Relaxed structures: ZrTiN2

One point defect at a time was put into ZrTiN2: N vacancy; Zr-on-Ti antisite; Ti-on-Zr antisite. The perfect cell has 32 atoms. Its lattice was held, and the atoms relaxed.

ZrTiN2 (I41/amd), relaxed in r2SCAN:
{"group": "I4_1/amd", "origin": 2, "cell": {"a": 4.443, "c": 8.815}, "sites": [["N", "8e", 0, 0.25, 0.1193], ["Ti", "4a", 0, 0.25, 0.875], ["Zr", "4b", 0, 0.25, 0.375]]}

ZrTiN2 (I41/amd), relaxed in PBEsol:
{"group": "I4_1/amd", "origin": 2, "cell": {"a": 4.411, "c": 8.751}, "sites": [["N", "8e", 0, 0.25, 0.1188], ["Ti", "4a", 0, 0.25, 0.875], ["Zr", "4b", 0, 0.25, 0.375]]}

ZrTiN2 (I41/amd), relaxed in r2SCAN+SOC:
{"group": "I4_1/amd", "origin": 2, "cell": {"a": 4.443, "c": 8.815}, "sites": [["N", "8e", 0, 0.25, 0.1193], ["Ti", "4a", 0, 0.25, 0.875], ["Zr", "4b", 0, 0.25, 0.375]]}

A neutral N vacancy in ZrTiN2 (I41/amd), 32-atom cell, relaxed in r2SCAN:
31
Lattice="4.4431 -4.4431 0 -4.4431 -4.4431 0 0 4.4431 -8.8151" pbc="T T T"
N 0 -2.216 -8.758
N 0 2.216 -8.758
Ti 0 0 -8.735
N 0 0 -6.661
N 0 -4.443 -6.648
N -2.222 -2.222 -6.569
Ti 0 -2.213 -6.617
N 2.222 -2.222 -6.569
Zr -2.226 0 -6.612
Zr 2.226 0 -6.612
Ti 0 2.213 -6.617
N 0 -2.222 -4.474
N 0 2.222 -4.474
N -2.227 -4.443 -4.368
Zr 0 -4.443 -4.437
N 2.227 -4.443 -4.368
Zr 0 0 -4.423
Ti -2.222 -2.222 -4.349
Ti 2.222 -2.222 -4.349
N -2.222 -2.222 -2.25
N 2.222 -2.222 -2.25
Zr 0 -6.659 -2.212
Ti -2.32 -4.443 -2.207
Ti 2.32 -4.443 -2.207
Zr 0 -2.227 -2.212
N 0 0 -2.162
N -2.225 -4.443 -0.046
N 2.225 -4.443 -0.046
Zr -2.222 -2.222 -0.042
Zr 2.222 -2.222 -0.042
Ti 0 0 -0.003

A neutral N vacancy in ZrTiN2 (I41/amd), 32-atom cell, relaxed in PBEsol:
31
Lattice="4.4114 -4.4114 0 -4.4114 -4.4114 0 0 4.4114 -8.7511" pbc="T T T"
N 0 -2.196 -8.696
Ti 0 0 -8.659
N 0 2.196 -8.696
Ti 0 4.411 -8.75
N 0 -4.411 -6.604
Ti 0 -2.2 -6.568
Zr -2.209 0 -6.565
N 0 0 -6.615
Zr 2.209 0 -6.565
Ti 0 2.2 -6.568
N -2.206 -2.206 -6.515
N 2.206 -2.206 -6.515
Zr 0 -4.411 -4.415
N 0 -2.209 -4.44
Zr 0 0 -4.392
N 0 2.209 -4.44
N -2.205 -4.411 -4.326
N 2.205 -4.411 -4.326
Ti -2.206 -2.206 -4.33
Ti 2.206 -2.206 -4.33
Zr 0 -6.623 -2.195
Ti -2.32 -4.411 -2.188
Ti 2.32 -4.411 -2.188
N -2.206 -2.206 -2.239
Zr 0 -2.2 -2.195
N 2.206 -2.206 -2.239
N 0 0 -2.143
N -2.201 -4.411 -0.055
N 2.201 -4.411 -0.055
Zr -2.206 -2.206 -0.035
Zr 2.206 -2.206 -0.035

A neutral N vacancy in ZrTiN2 (I41/amd), 32-atom cell, relaxed in r2SCAN+SOC:
31
Lattice="4.4429 -4.4429 0 -4.4429 -4.4429 0 0 4.4429 -8.8147" pbc="T T T"
N 0 -2.216 -8.758
N 0 2.216 -8.758
Ti 0 0 -8.734
N 0 0 -6.66
N 0 -4.443 -6.648
N -2.221 -2.221 -6.569
Ti 0 -2.213 -6.617
N 2.221 -2.221 -6.569
Zr -2.226 0 -6.612
Zr 2.226 0 -6.612
Ti 0 2.213 -6.617
N 0 -2.222 -4.473
N 0 2.222 -4.473
N -2.227 -4.443 -4.367
Zr 0 -4.443 -4.437
N 2.227 -4.443 -4.367
Ti -2.221 -2.221 -4.35
Ti 2.221 -2.221 -4.35
Zr 0 0 -4.422
N -2.221 -2.221 -2.25
N 2.221 -2.221 -2.25
Zr 0 -6.658 -2.211
Ti -2.32 -4.443 -2.207
Ti 2.32 -4.443 -2.207
Zr 0 -2.228 -2.211
N 0 0 -2.161
N -2.225 -4.443 -0.046
N 2.225 -4.443 -0.046
Zr -2.221 -2.221 -0.041
Zr 2.221 -2.221 -0.041
Ti 0 0 -0.003

A neutral Zr-on-Ti antisite in ZrTiN2 (I41/amd), 32-atom cell, relaxed in r2SCAN:
{"group": "I-42m", "cell": {"a": 6.283, "c": 17.63}, "sites": [["N", "4e", 0, 0, 0.1255], ["N", "4e", 0, 0, 0.378], ["N", "8h", 0, 0.5, 0.1282], ["N", "8i", 0.2447, 0.2447, 0.5027], ["N", "8i", 0.25, 0.25, 0.747], ["Ti", "2b", 0, 0, 0.5], ["Ti", "4d", 0, 0.5, 0.25], ["Ti", "8i", 0.2467, 0.2467, 0.6263], ["Zr", "2a", 0, 0, 0], ["Zr", "4c", 0, 0.5, 0], ["Zr", "4e", 0, 0, 0.2503], ["Zr", "8i", 0.2486, 0.2486, 0.3738]]}

A neutral Zr-on-Ti antisite in ZrTiN2 (I41/amd), 32-atom cell, relaxed in PBEsol:
{"group": "I-42m", "cell": {"a": 6.239, "c": 17.502}, "sites": [["N", "4e", 0, 0, 0.1256], ["N", "4e", 0, 0, 0.3783], ["N", "8h", 0, 0.5, 0.1284], ["N", "8i", 0.2442, 0.2442, 0.5029], ["N", "8i", 0.2499, 0.2499, 0.7468], ["Ti", "2b", 0, 0, 0.5], ["Ti", "4d", 0, 0.5, 0.25], ["Ti", "8i", 0.2475, 0.2475, 0.6261], ["Zr", "2a", 0, 0, 0], ["Zr", "4c", 0, 0.5, 0], ["Zr", "4e", 0, 0, 0.2505], ["Zr", "8i", 0.2487, 0.2487, 0.3739]]}

A neutral Zr-on-Ti antisite in ZrTiN2 (I41/amd), 32-atom cell, relaxed in r2SCAN+SOC:
{"group": "I-42m", "cell": {"a": 6.283, "c": 17.629}, "sites": [["N", "4e", 0, 0, 0.1255], ["N", "4e", 0, 0, 0.378], ["N", "8h", 0, 0.5, 0.1282], ["N", "8i", 0.2447, 0.2447, 0.5027], ["N", "8i", 0.2499, 0.2499, 0.747], ["Ti", "2b", 0, 0, 0.5], ["Ti", "4d", 0, 0.5, 0.25], ["Ti", "8i", 0.2467, 0.2467, 0.6263], ["Zr", "2a", 0, 0, 0], ["Zr", "4c", 0, 0.5, 0], ["Zr", "4e", 0, 0, 0.2503], ["Zr", "8i", 0.2486, 0.2486, 0.3738]]}

A neutral Ti-on-Zr antisite in ZrTiN2 (I41/amd), 32-atom cell, relaxed in r2SCAN:
{"group": "I-42m", "cell": {"a": 6.283, "c": 17.63}, "sites": [["N", "4e", 0, 0, 0.1245], ["N", "4e", 0, 0, 0.3724], ["N", "8h", 0, 0.5, 0.122], ["N", "8i", 0.2448, 0.2448, 0.003], ["N", "8i", 0.2499, 0.2499, 0.2473], ["Ti", "2a", 0, 0, 0], ["Ti", "4c", 0, 0.5, 0], ["Ti", "4e", 0, 0, 0.2504], ["Ti", "8i", 0.2448, 0.2448, 0.1233], ["Zr", "2b", 0, 0, 0.5], ["Zr", "4d", 0, 0.5, 0.25], ["Zr", "8i", 0.2482, 0.2482, 0.8765]]}

A neutral Ti-on-Zr antisite in ZrTiN2 (I41/amd), 32-atom cell, relaxed in PBEsol:
{"group": "I-42m", "cell": {"a": 6.239, "c": 17.502}, "sites": [["N", "4e", 0, 0, 0.1244], ["N", "4e", 0, 0, 0.372], ["N", "8h", 0, 0.5, 0.1217], ["N", "8i", 0.2443, 0.2443, 0.0032], ["N", "8i", 0.2498, 0.2498, 0.247], ["Ti", "2a", 0, 0, 0], ["Ti", "4c", 0, 0.5, 0], ["Ti", "4e", 0, 0, 0.2502], ["Ti", "8i", 0.2461, 0.2461, 0.1236], ["Zr", "2b", 0, 0, 0.5], ["Zr", "4d", 0, 0.5, 0.25], ["Zr", "8i", 0.2484, 0.2484, 0.8763]]}

A neutral Ti-on-Zr antisite in ZrTiN2 (I41/amd), 32-atom cell, relaxed in r2SCAN+SOC:
{"group": "I-42m", "cell": {"a": 6.283, "c": 17.629}, "sites": [["N", "4e", 0, 0, 0.1244], ["N", "4e", 0, 0, 0.3724], ["N", "8h", 0, 0.5, 0.122], ["N", "8i", 0.2448, 0.2448, 0.003], ["N", "8i", 0.2499, 0.2499, 0.2473], ["Ti", "2a", 0, 0, 0], ["Ti", "4c", 0, 0.5, 0], ["Ti", "4e", 0, 0, 0.2504], ["Ti", "8i", 0.2448, 0.2448, 0.1233], ["Zr", "2b", 0, 0, 0.5], ["Zr", "4d", 0, 0.5, 0.25], ["Zr", "8i", 0.2483, 0.2483, 0.8765]]}
